Relaxed structures: InP

The crystal structure of InP was changed from zinc blende to wurtzite, WC type or P42/mnm. The composition was held, and the atoms and the lattice relaxed within each structure's symmetry.

InP (F-43m), relaxed in TPSS (VASP):
{"group": "F-43m", "cell": {"a": 5.95}, "sites": [["In", "4a", 0, 0, 0], ["P", "4c", 0.25, 0.25, 0.25]]}

InP (P63mc), relaxed in TPSS (VASP):
{"group": "P6_3mc", "cell": {"a": 4.203, "c": 6.884}, "sites": [["In", "2b", "1/3", "2/3", 0.9995], ["P", "2b", "1/3", "2/3", 0.3746]]}

InP (P-6m2), unstable to distortion according to a learned potential, relaxed in LDA (Quantum ESPRESSO):
{"group": "P-6m2", "cell": {"a": 3.74, "c": 3.383}, "sites": [["In", "1a", 0, 0, 0], ["P", "1d", "1/3", "2/3", 0.5]]}

InP (P-6m2), unstable to distortion according to a learned potential, relaxed in TPSS (VASP):
{"group": "P-6m2", "cell": {"a": 3.814, "c": 3.451}, "sites": [["In", "1a", 0, 0, 0], ["P", "1d", "1/3", "2/3", 0.5]]}

InP (P42/mnm), relaxed in LDA (Quantum ESPRESSO):
{"group": "P4_2/mnm", "cell": {"a": 7.103, "c": 4.127}, "sites": [["In", "4f", 0.1784, 0.1784, 0], ["P", "4g", 0.1808, 0.8192, 0]]}

InP (P42/mnm), relaxed in TPSS (VASP):
{"group": "P4_2/mnm", "cell": {"a": 7.265, "c": 4.214}, "sites": [["In", "4f", 0.1778, 0.1778, 0], ["P", "4g", 0.1809, 0.8191, 0]]}
